Computed properties of TiTa2Ge3Si3 (C2)

The starting structure is that of TaGeSi (P3_212), with 1/3 of the Ta replaced by Ti in one ordered arrangement.

Structure relaxed by r2SCAN in the program VASP. Relaxed separately: PBEsol (VASP) and the machine-learned potential PET-OMAD-S.

Computing times, on virtual CPUs of a shared Intel Xeon server
Method | k-points | One run
r2SCAN (VASP) | 7×7×5 | not given
r2SCAN (GPAW) | 7×7×5 | 3.3 min on 8 CPUs
PBEsol (VASP) | 7×7×5 | not given
PET-OMAD-S | n/a | under 1 s on 1 CPU
One run is the wall time to compute the 9-atom cell from scratch, at fixed geometry with those k-points, plus any analysis of its bands, orbitals and charges, which differs between methods.

The density of states is a broadened average over interpolated bands, and can be 20% or more from the value at the Fermi level itself. The k-mesh alone can make changes of about 3% in the density of states, so its trend here is hardly resolved.

Monoclinic, C2 (No. 5), with a = 4.841 Å, b = 8.411 Å, c = 6.669 Å, β = 90.2°
Si 4c (0.246, 0.253, 0.332), 2a (0, 0.492, 0)
Ti 2a (0, 0.831, 0)
Ge 4c (0.248, 0.414, 0.669), 2a (0, 0.175, 0)
Ta 4c (0.253, 0.084, 0.666)

Formation energy (eV/atom): r2SCAN gives −0.360, PBEsol gives −0.491, PET-OMAD-S gives −0.485
Bulk modulus (GPa): PET-OMAD-S gives 156
Density of states within 0.4 eV of E_F (states/eV per atom): r2SCAN gives 0.27, PBEsol gives 0.28

At 0 K, PBEsol finds no imaginary vibration at the zone centre.